Relaxed structures: Sr3PbO4

Biaxial strain was applied to Sr3PbO4 in the (100) plane. Positive strain is tensile. The atoms and the rest of the lattice relaxed, so that the only stress is the imposed one.

Sr3PbO4 (Amm2), relaxed in r2SCAN:
{"group": "Amm2", "cell": {"a": 5.14, "b": 7.407, "c": 7.315}, "sites": [["O", "2b", 0.5, 0, 0.011], ["O", "2b", 0.5, 0, 0.5099], ["O", "4d", 0, 0.2193, 0.2268], ["Pb", "2a", 0, 0, 0.0092], ["Sr", "2a", 0, 0, 0.5044], ["Sr", "4e", 0.5, 0.2485, 0.256]]}

Sr3PbO4 (Amm2), relaxed in PBEsol:
{"group": "Amm2", "cell": {"a": 5.116, "b": 7.321, "c": 7.268}, "sites": [["O", "2b", 0.5, 0, 0.0077], ["O", "2b", 0.5, 0, 0.5073], ["O", "4d", 0, 0.2262, 0.2322], ["Pb", "2a", 0, 0, 0.0086], ["Sr", "2a", 0, 0, 0.5032], ["Sr", "4e", 0.5, 0.2489, 0.2544]]}

Sr3PbO4 (Amm2), relaxed in r2SCAN+rVV10+SOC:
{"group": "Amm2", "cell": {"a": 5.115, "b": 7.386, "c": 7.269}, "sites": [["O", "2a", 0, 0, 0.238], ["O", "2a", 0, 0, 0.7391], ["O", "4e", 0.5, 0.2174, 0.0252], ["Pb", "2b", 0.5, 0, 0.2423], ["Sr", "2b", 0.5, 0, 0.7445], ["Sr", "4d", 0, 0.2486, 0.9928]]}

Sr3PbO4 (Amm2), +1.5% biaxial strain in the (100) plane, relaxed in r2SCAN:
{"group": "Amm2", "cell": {"a": 5.097, "b": 7.518, "c": 7.424}, "sites": [["O", "2a", 0, 0, 0.2365], ["O", "2a", 0, 0, 0.7392], ["O", "4e", 0.5, 0.217, 0.025], ["Pb", "2b", 0.5, 0, 0.2386], ["Sr", "2b", 0.5, 0, 0.7471], ["Sr", "4d", 0, 0.2487, 0.9943]]}

Sr3PbO4 (Amm2), +1.5% biaxial strain in the (100) plane, relaxed in PBEsol:
{"group": "Amm2", "cell": {"a": 5.074, "b": 7.431, "c": 7.377}, "sites": [["O", "2b", 0.5, 0, 0.0101], ["O", "2b", 0.5, 0, 0.5085], ["O", "4d", 0, 0.2231, 0.2297], ["Pb", "2a", 0, 0, 0.0112], ["Sr", "2a", 0, 0, 0.5021], ["Sr", "4e", 0.5, 0.249, 0.2543]]}

Sr3PbO4 (Amm2), +1.5% biaxial strain in the (100) plane, relaxed in r2SCAN+rVV10+SOC:
{"group": "Amm2", "cell": {"a": 5.074, "b": 7.497, "c": 7.377}, "sites": [["O", "2a", 0, 0, 0.2355], ["O", "2a", 0, 0, 0.7383], ["O", "4e", 0.5, 0.2154, 0.027], ["Pb", "2b", 0.5, 0, 0.2402], ["Sr", "2b", 0.5, 0, 0.7459], ["Sr", "4d", 0, 0.2487, 0.993]]}

Sr3PbO4 (Amm2), +3% biaxial strain in the (100) plane, relaxed in r2SCAN:
{"group": "Amm2", "cell": {"a": 5.056, "b": 7.629, "c": 7.534}, "sites": [["O", "2b", 0.5, 0, 0.0168], ["O", "2b", 0.5, 0, 0.5124], ["O", "4d", 0, 0.2143, 0.2235], ["Pb", "2a", 0, 0, 0.0137], ["Sr", "2a", 0, 0, 0.5006], ["Sr", "4e", 0.5, 0.2489, 0.2547]]}

Sr3PbO4 (Amm2), +3% biaxial strain in the (100) plane, relaxed in PBEsol:
{"group": "Amm2", "cell": {"a": 5.034, "b": 7.541, "c": 7.486}, "sites": [["O", "2b", 0.5, 0, 0.0131], ["O", "2b", 0.5, 0, 0.5103], ["O", "4d", 0, 0.2198, 0.2279], ["Pb", "2a", 0, 0, 0.0136], ["Sr", "2a", 0, 0, 0.5001], ["Sr", "4e", 0.5, 0.2493, 0.2535]]}

Sr3PbO4 (Amm2), +3% biaxial strain in the (100) plane, relaxed in r2SCAN+rVV10+SOC:
{"group": "Amm2", "cell": {"a": 5.034, "b": 7.607, "c": 7.486}, "sites": [["O", "2a", 0, 0, 0.2324], ["O", "2a", 0, 0, 0.737], ["O", "4e", 0.5, 0.2132, 0.0285], ["Pb", "2b", 0.5, 0, 0.238], ["Sr", "2b", 0.5, 0, 0.748], ["Sr", "4d", 0, 0.249, 0.9938]]}

Sr3PbO4 (Amm2), +4.5% biaxial strain in the (100) plane, relaxed in r2SCAN:
{"group": "Amm2", "cell": {"a": 5.017, "b": 7.74, "c": 7.644}, "sites": [["O", "2b", 0.5, 0, 0.0214], ["O", "2b", 0.5, 0, 0.5156], ["O", "4d", 0, 0.2109, 0.223], ["Pb", "2a", 0, 0, 0.016], ["Sr", "2a", 0, 0, 0.4963], ["Sr", "4e", 0.5, 0.2496, 0.2523]]}

Sr3PbO4 (Amm2), +4.5% biaxial strain in the (100) plane, relaxed in PBEsol:
{"group": "Amm2", "cell": {"a": 4.995, "b": 7.65, "c": 7.595}, "sites": [["O", "2a", 0, 0, 0.2328], ["O", "2a", 0, 0, 0.7359], ["O", "4e", 0.5, 0.2158, 0.0228], ["Pb", "2b", 0.5, 0, 0.234], ["Sr", "2b", 0.5, 0, 0.7542], ["Sr", "4d", 0, 0.2497, 0.4987]]}

Sr3PbO4 (Amm2), +4.5% biaxial strain in the (100) plane, relaxed in r2SCAN+rVV10+SOC:
{"group": "Amm2", "cell": {"a": 4.997, "b": 7.718, "c": 7.595}, "sites": [["O", "2a", 0, 0, 0.2284], ["O", "2a", 0, 0, 0.7345], ["O", "4e", 0.5, 0.2104, 0.0292], ["Pb", "2b", 0.5, 0, 0.2358], ["Sr", "2b", 0.5, 0, 0.7517], ["Sr", "4d", 0, 0.2496, 0.9956]]}

Sr3PbO4 (Amm2), +4.5% biaxial strain in the (100) plane, other dimensions held, relaxed in r2SCAN:
{"group": "Amm2", "cell": {"a": 5.14, "b": 7.74, "c": 7.644}, "sites": [["O", "2b", 0.5, 0, 0.0197], ["O", "2b", 0.5, 0, 0.5128], ["O", "4d", 0, 0.2118, 0.2249], ["Pb", "2a", 0, 0, 0.0184], ["Sr", "2a", 0, 0, 0.4973], ["Sr", "4e", 0.5, 0.2481, 0.251]]}

Sr3PbO4 (Amm2), +4.5% biaxial strain in the (100) plane, other dimensions held, relaxed in PBEsol:
{"group": "Amm2", "cell": {"a": 5.117, "b": 7.65, "c": 7.595}, "sites": [["O", "2a", 0, 0, 0.2339], ["O", "2a", 0, 0, 0.7387], ["O", "4e", 0.5, 0.2168, 0.0214], ["Pb", "2b", 0.5, 0, 0.2318], ["Sr", "2b", 0.5, 0, 0.7532], ["Sr", "4d", 0, 0.2488, 0.9998]]}

Sr3PbO4 (Amm2), +4.5% biaxial strain in the (100) plane, other dimensions held, relaxed in r2SCAN+rVV10+SOC:
{"group": "Amm2", "cell": {"a": 5.115, "b": 7.718, "c": 7.595}, "sites": [["O", "2a", 0, 0, 0.2307], ["O", "2a", 0, 0, 0.7371], ["O", "4e", 0.5, 0.2112, 0.027], ["Pb", "2b", 0.5, 0, 0.2333], ["Sr", "2b", 0.5, 0, 0.7508], ["Sr", "4d", 0, 0.2482, 0.9971]]}
